Relaxed structures from a DFT study of Zr on Pb's site in PbTiO3 (P4mm)

They can include metastable forms and reference structures, such as a clean host or a free molecule. Learned potentials proposed many of the starting structures, and made any amorphous part.

A periodic cell (O36Pb11Ti12Zr, charge +2), relaxed in r2SCAN:
60
Lattice="7.6846 -3.8423 4.4826 3.8423 7.6846 -4.4826 -3.8423 7.6846 4.4826" pbc="T T T"
Zr 3.828 7.666 -4.081
O 3.826 5.861 -2.847
Ti 5.775 5.747 -2.285
O 1.495 1.478 -0.637
O 1.906 5.779 -0.519
O 5.711 5.771 -0.53
O 1.926 9.609 -0.548
Pb 7.741 3.828 0.089
Pb -0.028 3.864 0.124
Pb 0.013 7.704 0.08
Pb 7.681 7.699 0.087
Pb -0.043 11.511 0.147
Pb 3.812 11.499 0.126
Pb 3.871 3.88 0.157
Pb 3.843 7.721 0.163
O 1.786 -0.023 1.635
O -0.019 1.804 1.616
O 9.721 3.84 1.627
O 7.73 5.71 1.648
O 5.832 -0.038 1.71
O 3.811 1.847 1.707
O 7.738 1.965 1.658
O 1.865 3.816 1.717
O 5.737 3.832 1.672
O 3.841 5.751 1.715
O 1.94 7.71 1.73
O 5.822 7.729 1.734
O 1.851 11.552 1.721
O -0.045 5.802 1.767
O -0.036 9.57 1.798
O 3.872 9.681 1.771
Ti 1.917 1.923 2.148
Ti 5.795 1.9 2.1
Ti 1.881 5.791 2.143
Ti 5.785 5.782 2.109
Ti 5.861 9.709 2.079
Ti 9.597 1.888 2.211
Ti 9.593 5.793 2.181
Ti 1.897 9.601 2.206
O 6.19 -2.346 3.799
O -2.352 6.176 3.827
O 6.22 10.06 3.791
O 1.867 1.869 3.899
O 5.827 1.894 3.851
O 1.925 5.841 3.899
O 5.829 5.774 3.862
O 1.912 9.578 3.963
Pb 3.883 3.863 4.351
Pb 3.815 7.659 4.544
Pb -0.005 7.649 4.596
O 3.858 1.933 5.931
O 1.941 3.86 5.931
O 5.731 3.846 5.978
O 3.865 5.756 5.955
O 5.773 0.007 6.225
O -0.004 5.772 6.263
O 5.781 7.679 6.272
Ti 5.683 2.018 6.596
Ti 2.024 5.685 6.566
Ti 5.694 5.673 6.622

A periodic cell (O69Pb22Ti23Zr, charge +2), relaxed in r2SCAN:
115
Lattice="-11.5269 3.8423 0 0 -11.5269 4.4826 -3.8423 7.6846 8.9651" pbc="T T T"
Zr -11.524 3.835 0.39
O -1.789 -0.001 1.627
O -11.523 2.043 1.631
O -9.728 3.838 1.612
O -3.808 -1.863 1.693
O -9.645 0.037 1.687
O -5.794 0.008 1.675
O -3.795 1.87 1.677
O -7.712 1.978 1.667
Ti -5.762 -1.914 2.13
Ti -5.76 1.924 2.106
Ti -9.619 -1.941 2.151
Ti -1.926 -1.938 2.181
Ti -9.581 1.915 2.168
Ti -1.916 1.937 2.161
O -10.03 -6.203 3.81
O -5.723 -5.799 3.925
O -1.897 -5.752 3.916
O -9.609 -1.907 3.905
O -5.783 -1.931 3.887
O -1.904 -1.906 3.93
O -9.587 1.944 3.918
O -1.896 1.937 3.913
O -5.767 1.95 3.86
O -9.591 5.757 3.903
Pb -7.705 -7.701 4.533
Pb -11.508 -3.848 4.542
Pb -3.86 -7.651 4.577
Pb -7.643 -3.79 4.58
Pb -3.821 -3.833 4.601
Pb -11.497 0.015 4.607
Pb -7.67 0.04 4.6
Pb -3.841 0.024 4.624
Pb -3.842 3.823 4.578
Pb -11.501 3.881 4.641
Pb -7.644 3.891 4.663
O -5.725 -7.702 6.107
O -1.858 -7.727 6.126
O -11.516 -5.89 6.097
O -7.717 -5.833 6.117
O -9.632 -3.882 6.139
O -5.781 -3.857 6.146
O -11.501 -1.923 6.138
O -7.69 -1.95 6.128
O -3.824 -5.792 6.154
O -1.905 -3.841 6.181
O -3.842 -1.925 6.187
O -9.581 0.01 6.205
O -5.774 0.015 6.177
O -11.497 1.938 6.195
O -3.843 1.918 6.201
O -7.665 1.953 6.202
O -13.445 3.86 6.184
O -9.582 3.871 6.229
O -11.524 5.784 6.226
O -5.721 3.889 6.271
O -7.643 5.82 6.294
O -13.478 7.723 6.269
Ti -9.588 -5.754 6.634
Ti -5.773 -5.786 6.571
Ti -1.883 -5.77 6.584
Ti -9.601 -1.915 6.612
Ti -5.766 -1.899 6.606
Ti -1.893 -1.898 6.617
Ti -5.666 5.86 6.596
Ti -9.584 1.938 6.661
Ti -5.755 1.949 6.674
Ti -13.445 5.786 6.668
Ti -9.588 5.781 6.691
O -5.802 -5.812 8.322
O -13.392 -1.964 8.335
O -5.317 6.205 8.312
O -13.875 10.032 8.304
O -9.599 -1.937 8.372
O -5.805 -1.893 8.358
O -5.765 1.911 8.432
O -13.402 1.956 8.372
O -9.572 1.953 8.426
O -13.445 5.751 8.429
O -9.632 5.796 8.452
Pb -3.83 -3.847 8.841
Pb -3.84 0.017 9.047
Pb -7.71 -3.835 9.069
Pb -11.482 -0.018 9.06
Pb -7.648 -0.044 9.132
Pb -11.562 3.801 9.121
Pb -7.727 3.776 9.108
Pb -3.837 3.848 9.072
Pb -11.5 7.626 9.086
Pb -7.654 7.685 9.053
Pb -11.544 -3.806 9.15
O -3.836 -5.733 10.435
O -5.724 -3.844 10.436
O -3.838 -1.949 10.44
O -13.467 -0.005 10.434
O -9.62 -3.832 10.694
O -9.566 -0.011 10.687
O -5.726 -0.038 10.747
O -7.663 1.941 10.67
O -3.839 1.928 10.655
O -13.473 3.804 10.748
O -9.587 3.84 10.672
O -5.716 3.876 10.668
O -11.538 5.773 10.657
O -7.644 -1.966 10.755
O -11.555 -1.88 10.754
O -11.549 1.882 10.758
Ti -5.67 -2.013 11.067
Ti -13.528 -1.837 11.07
Ti -13.529 1.827 11.059
Ti -9.613 1.903 11.132
Ti -5.743 1.901 11.125
Ti -9.593 -1.929 11.162
O -5.331 -2.36 12.785
O -9.592 -1.929 12.916

A periodic cell (O36Pb11Ti12Zr, charge +2), relaxed in HSE06:
60
Lattice="7.6846 -3.8423 4.4826 3.8423 7.6846 -4.4826 -3.8423 7.6846 4.4826" pbc="T T T"
Zr 3.829 7.666 -4.055
O 3.824 5.871 -2.86
Ti 5.781 5.743 -2.288
O 1.501 1.487 -0.661
O 1.905 5.785 -0.569
O 5.715 5.771 -0.573
O 1.924 9.604 -0.597
Pb 7.729 3.826 0.114
Pb 0.007 7.706 0.12
Pb 7.675 7.705 0.124
Pb -0.029 3.876 0.162
Pb 3.876 3.886 0.182
Pb 3.849 7.725 0.198
Pb -0.042 11.503 0.186
Pb 3.821 11.495 0.167
O 1.776 -0.024 1.619
O -0.019 1.796 1.599
O 9.731 3.837 1.607
O 7.729 5.706 1.65
O 5.834 -0.042 1.709
O 3.808 1.851 1.699
O 7.733 1.966 1.66
O 1.867 3.819 1.712
O 5.736 3.829 1.665
O 3.842 5.754 1.706
O 1.943 7.712 1.723
O 5.821 7.728 1.735
O 1.85 11.553 1.718
O -0.045 5.809 1.767
O -0.041 9.566 1.795
O 3.875 9.681 1.77
Ti 1.919 1.927 2.143
Ti 5.791 1.896 2.109
Ti 5.785 5.781 2.117
Ti 5.863 9.706 2.098
Ti 9.589 1.881 2.198
Ti 1.882 5.797 2.151
Ti 9.59 5.794 2.17
Ti 1.893 9.6 2.206
O 6.186 -2.334 3.776
O 5.819 1.898 3.82
O 5.822 5.77 3.83
O -2.343 6.169 3.803
O 6.216 10.052 3.772
O 1.875 1.879 3.856
O 1.925 5.833 3.867
O 1.911 9.577 3.924
Pb 3.882 3.864 4.384
Pb 0.007 7.652 4.635
Pb 3.813 7.656 4.585
O 3.858 1.936 5.946
O 1.949 3.857 5.946
O 5.727 3.845 5.989
O 3.866 5.752 5.966
O 5.769 0.005 6.225
O -0.001 5.769 6.26
O 5.775 7.675 6.269
Ti 5.684 2.02 6.607
Ti 2.028 5.682 6.58
Ti 5.692 5.669 6.633

A periodic cell (O36Pb11Ti12Zr, charge +1, net moment 1 μB), relaxed in HSE06:
60
Lattice="7.6846 -3.8423 4.4826 3.8423 7.6846 -4.4826 -3.8423 7.6846 4.4826" pbc="T T T"
Zr 3.856 7.694 -4.067
O 3.843 5.888 -2.855
Ti 5.786 5.745 -2.292
O 1.426 1.423 -0.552
O 1.918 5.784 -0.571
O 5.723 5.758 -0.572
O 1.929 9.601 -0.596
Pb 7.741 3.83 0.107
Pb 0.001 7.714 0.137
Pb 7.682 7.707 0.122
Pb -0.028 3.851 0.158
Pb 3.877 3.884 0.167
Pb 3.85 7.726 0.194
Pb -0.042 11.514 0.193
Pb 3.825 11.495 0.161
O -0.025 1.805 1.645
O 5.73 3.833 1.649
O 9.726 3.853 1.597
O 7.72 5.701 1.646
O 1.795 -0.024 1.657
O 5.814 -0.019 1.696
O 3.806 1.861 1.675
O 7.725 1.986 1.656
O 1.873 3.813 1.686
O 3.844 5.742 1.689
O 1.96 7.694 1.719
O 5.814 7.716 1.725
O 3.883 9.672 1.746
O 1.874 11.564 1.707
O -0.031 5.78 1.76
O 0.034 9.581 1.751
Ti 1.923 1.927 2.129
Ti 5.788 1.9 2.093
Ti 1.881 5.79 2.138
Ti 5.78 5.778 2.108
Ti 5.857 9.704 2.094
Ti 9.598 1.9 2.188
Ti 9.587 5.791 2.17
Ti 1.888 9.598 2.192
O 6.164 -2.308 3.785
O 1.89 1.886 3.845
O 5.806 1.889 3.805
O 5.81 5.76 3.822
O -2.327 6.159 3.812
O 6.204 10.049 3.769
O 1.918 5.821 3.853
O 1.905 9.585 3.917
Pb 3.898 3.879 4.415
Pb -0.016 7.655 4.631
Pb 3.817 7.656 4.603
O 3.846 1.914 5.953
O 5.739 3.788 5.98
O 1.932 3.85 5.954
O 3.807 5.762 5.958
O 5.765 -0.012 6.194
O -0.009 5.779 6.232
O 5.791 7.746 6.225
Ti 5.687 2.03 6.6
Ti 2.033 5.691 6.571
Ti 5.694 5.685 6.694

A periodic cell (O36Pb11Ti12Zr, charge +2), relaxed in DD-RSH-CAM:
60
Lattice="7.6846 -3.8423 4.4826 3.8423 7.6846 -4.4826 -3.8423 7.6846 4.4826" pbc="T T T"
Zr 3.83 7.665 -4.056
O 3.823 5.873 -2.87
Ti 5.779 5.742 -2.295
O 1.501 1.486 -0.67
O 1.908 5.787 -0.59
O 5.713 5.772 -0.592
O 1.929 9.601 -0.619
Pb 7.726 3.827 0.132
Pb 0.006 7.706 0.134
Pb 7.67 7.712 0.143
Pb -0.028 3.885 0.177
Pb 3.879 3.892 0.196
Pb 3.848 7.726 0.207
Pb -0.04 11.495 0.202
Pb 3.826 11.488 0.185
O 1.773 -0.024 1.61
O -0.018 1.793 1.588
O 9.735 3.837 1.595
O 5.834 -0.043 1.708
O 3.808 1.854 1.698
O 7.731 1.965 1.666
O 1.868 3.821 1.714
O 5.735 3.83 1.664
O 7.728 5.709 1.655
O 3.844 5.757 1.702
O 1.943 7.712 1.723
O 5.822 7.729 1.732
O 1.852 11.55 1.723
O -0.043 5.812 1.765
O -0.042 9.563 1.793
O 3.876 9.679 1.768
Ti 1.918 1.927 2.135
Ti 5.789 1.897 2.11
Ti 5.785 5.781 2.117
Ti 5.866 9.707 2.103
Ti 9.588 1.881 2.189
Ti 1.884 5.798 2.152
Ti 9.592 5.794 2.161
Ti 1.893 9.598 2.207
O 6.185 -2.334 3.768
O 1.877 1.881 3.838
O 5.813 1.901 3.808
O 5.815 5.765 3.818
O -2.342 6.17 3.793
O 6.216 10.053 3.764
O 1.931 5.831 3.856
O 1.911 9.575 3.913
Pb 3.882 3.864 4.403
Pb 3.808 7.649 4.605
Pb 0.011 7.651 4.65
O 3.858 1.939 5.957
O 5.727 3.846 5.997
O 1.949 3.856 5.957
O 3.865 5.75 5.976
O 5.768 0.007 6.224
O -0.002 5.765 6.258
O 5.775 7.674 6.269
Ti 5.684 2.022 6.61
Ti 2.027 5.68 6.585
Ti 5.69 5.667 6.636

A periodic cell (O36Pb11Ti12Zr, charge +1, net moment 1 μB), relaxed in DD-RSH-CAM:
60
Lattice="7.6846 -3.8423 4.4826 3.8423 7.6846 -4.4826 -3.8423 7.6846 4.4826" pbc="T T T"
Zr 3.866 7.699 -4.071
O 3.844 5.894 -2.86
Ti 5.783 5.743 -2.294
O 1.926 5.788 -0.59
O 5.718 5.757 -0.585
O 1.938 9.597 -0.617
O 1.413 1.407 -0.55
Pb 7.74 3.831 0.126
Pb 7.675 7.716 0.14
Pb -0.029 3.857 0.172
Pb 3.882 3.892 0.183
Pb -0.002 7.717 0.152
Pb 3.849 7.73 0.207
Pb -0.041 11.507 0.212
Pb 3.831 11.488 0.178
O -0.026 1.804 1.643
O 5.728 3.836 1.646
O 9.732 3.853 1.589
O 1.796 -0.027 1.659
O 5.811 -0.02 1.693
O 3.807 1.86 1.67
O 7.723 1.987 1.662
O 1.873 3.816 1.683
O 3.847 5.743 1.685
O 7.718 5.704 1.652
O 1.962 7.695 1.721
O 5.816 7.718 1.725
O 0.041 9.581 1.74
O 3.885 9.673 1.746
O 1.876 11.562 1.714
O -0.029 5.78 1.756
Ti 1.922 1.927 2.118
Ti 5.787 1.901 2.091
Ti 1.883 5.791 2.138
Ti 5.782 5.779 2.108
Ti 5.86 9.706 2.1
Ti 9.598 1.902 2.182
Ti 9.589 5.79 2.163
Ti 1.891 9.597 2.194
O 6.156 -2.302 3.778
O 1.89 1.886 3.822
O 5.798 1.888 3.789
O 1.919 5.819 3.839
O 5.803 5.756 3.809
O -2.32 6.156 3.803
O 6.205 10.053 3.762
O 1.904 9.585 3.906
Pb 3.901 3.882 4.435
Pb 3.814 7.647 4.622
Pb -0.015 7.652 4.646
O 3.846 1.915 5.963
O 5.739 3.777 5.975
O 1.93 3.85 5.964
O 3.795 5.759 5.955
O 5.767 -0.011 6.191
O -0.011 5.779 6.232
O 5.793 7.752 6.217
Ti 5.688 2.027 6.603
Ti 2.028 5.689 6.577
Ti 5.691 5.68 6.703
